Relaxed structures: Ti2VSi2Ge

Films of Ti2VSi2Ge were cut with (010) or (100) faces. Each has the bulk's composition, and bare surfaces. Indices refer to the conventional cell of the ordered crystal (Cmmm). The in-plane lattice was held at the bulk's, and all atoms relaxed.

The (010) surface of Ti2VSi2Ge (Cmmm), 12.8 Å film, relaxed in r2SCAN:
36
Lattice="3.5505 0 0 0 11.2006 0 0 0 23.7039" pbc="T T F"
Ge 0 5.6 6.263
Ti 1.775 3.582 6.378
Ti 1.775 7.618 6.378
V 1.775 0 6.705
Si 0 1.759 6.66
Si 0 9.441 6.66
Ti 0 3.692 8.523
Ge 1.775 5.6 8.455
Ti 0 7.509 8.523
V 0 0 8.591
Si 1.775 1.802 8.712
Si 1.775 9.398 8.712
V 1.775 0 10.736
Ti 1.775 3.64 10.743
Ti 1.775 7.561 10.743
Si 0 1.759 10.821
Ge 0 5.6 10.756
Si 0 9.441 10.821
Si 1.775 1.759 12.883
Ge 1.775 5.6 12.948
Si 1.775 9.441 12.883
V 0 0 12.968
Ti 0 3.64 12.961
Ti 0 7.561 12.961
Si 0 1.802 14.992
Si 0 9.398 14.992
V 1.775 0 15.113
Ti 1.775 3.692 15.181
Ge 0 5.6 15.249
Ti 1.775 7.509 15.181
V 0 0 16.999
Si 1.775 1.759 17.044
Si 1.775 9.441 17.044
Ti 0 3.582 17.326
Ti 0 7.618 17.326
Ge 1.775 5.6 17.441

The (010) surface of Ti2VSi2Ge (Cmmm), 12.8 Å film, relaxed in PBEsol:
36
Lattice="3.5259 0 0 0 11.166 0 0 0 23.7039" pbc="T T F"
Ge 0 5.583 6.317
Ti 1.763 3.578 6.427
Ti 1.763 7.588 6.427
V 1.763 0 6.727
Si 0 1.754 6.693
Si 0 9.412 6.693
Ti 0 3.677 8.547
Ge 1.763 5.583 8.496
Ti 0 7.489 8.547
V 0 0 8.606
Si 1.763 1.796 8.732
Si 1.763 9.37 8.732
V 1.763 0 10.745
Si 0 1.757 10.823
Ti 1.763 3.631 10.752
Ge 0 5.583 10.763
Ti 1.763 7.535 10.752
Si 0 9.409 10.823
Si 1.763 1.757 12.881
Ge 1.763 5.583 12.941
Si 1.763 9.409 12.881
V 0 0 12.959
Ti 0 3.631 12.952
Ti 0 7.535 12.952
Si 0 1.796 14.972
Si 0 9.37 14.972
V 1.763 0 15.098
Ti 1.763 3.677 15.157
Ge 0 5.583 15.207
Ti 1.763 7.489 15.157
V 0 0 16.977
Si 1.763 1.754 17.011
Si 1.763 9.412 17.011
Ti 0 3.578 17.276
Ti 0 7.588 17.276
Ge 1.763 5.583 17.387

The (100) surface of Ti2VSi2Ge (Cmmm), 10.6 Å film, relaxed in r2SCAN:
36
Lattice="11.2006 0 0 0 4.3132 0 0 0 21.815" pbc="T T F"
Ge 5.6 0.219 6.085
Si 1.481 0.219 6.449
Si 9.719 0.219 6.449
Ti 3.088 2.375 6.364
Ti 8.113 2.375 6.364
V 0 2.375 6.845
Ge 5.6 2.375 7.747
Ti 3.642 0.219 8.141
Ti 7.559 0.219 8.141
Si 1.795 2.375 8.438
Si 9.405 2.375 8.438
V 0 0.219 8.543
Ge 5.6 0.219 9.934
Ti 3.805 2.375 9.955
Ti 7.396 2.375 9.955
Si 1.911 0.219 10.07
Si 9.289 0.219 10.07
V 0 2.375 10.112
V 0 0.219 11.703
Si 1.911 2.375 11.745
Si 9.289 2.375 11.745
Ti 3.805 0.219 11.86
Ti 7.396 0.219 11.86
Ge 5.6 2.375 11.881
V 0 2.375 13.272
Si 1.795 0.219 13.377
Si 9.405 0.219 13.377
Ti 3.642 2.375 13.674
Ti 7.559 2.375 13.674
Ge 5.6 0.219 14.068
V 0 0.219 14.97
Si 1.481 2.375 15.366
Si 9.719 2.375 15.366
Ti 3.088 0.219 15.451
Ti 8.113 0.219 15.451
Ge 5.6 2.375 15.73

The (100) surface of Ti2VSi2Ge (Cmmm), 10.6 Å film, relaxed in PBEsol:
36
Lattice="11.166 0 0 0 4.2816 0 0 0 21.815" pbc="T T F"
Ge 5.583 0.217 6.119
Ti 3.131 2.358 6.407
Ti 8.034 2.358 6.407
Si 1.492 0.217 6.506
Si 9.674 0.217 6.506
V 0 2.358 6.863
Ge 5.583 2.358 7.794
Ti 3.638 0.217 8.173
Ti 7.528 0.217 8.173
Si 1.793 2.358 8.446
Si 9.373 2.358 8.446
V 0 0.217 8.575
Ge 5.583 0.217 9.938
Ti 3.804 2.358 9.956
Ti 7.362 2.358 9.956
Si 1.914 0.217 10.084
Si 9.252 0.217 10.084
V 0 2.358 10.112
V 0 0.217 11.703
Si 1.914 2.358 11.731
Si 9.252 2.358 11.731
Ti 3.804 0.217 11.859
Ti 7.362 0.217 11.859
Ge 5.583 2.358 11.877
V 0 2.358 13.24
Si 1.793 0.217 13.369
Si 9.373 0.217 13.369
Ti 3.638 2.358 13.642
Ti 7.528 2.358 13.642
Ge 5.583 0.217 14.021
V 0 0.217 14.952
Si 1.492 2.358 15.309
Si 9.674 2.358 15.309
Ti 3.131 0.217 15.408
Ti 8.034 0.217 15.408
Ge 5.583 2.358 15.696
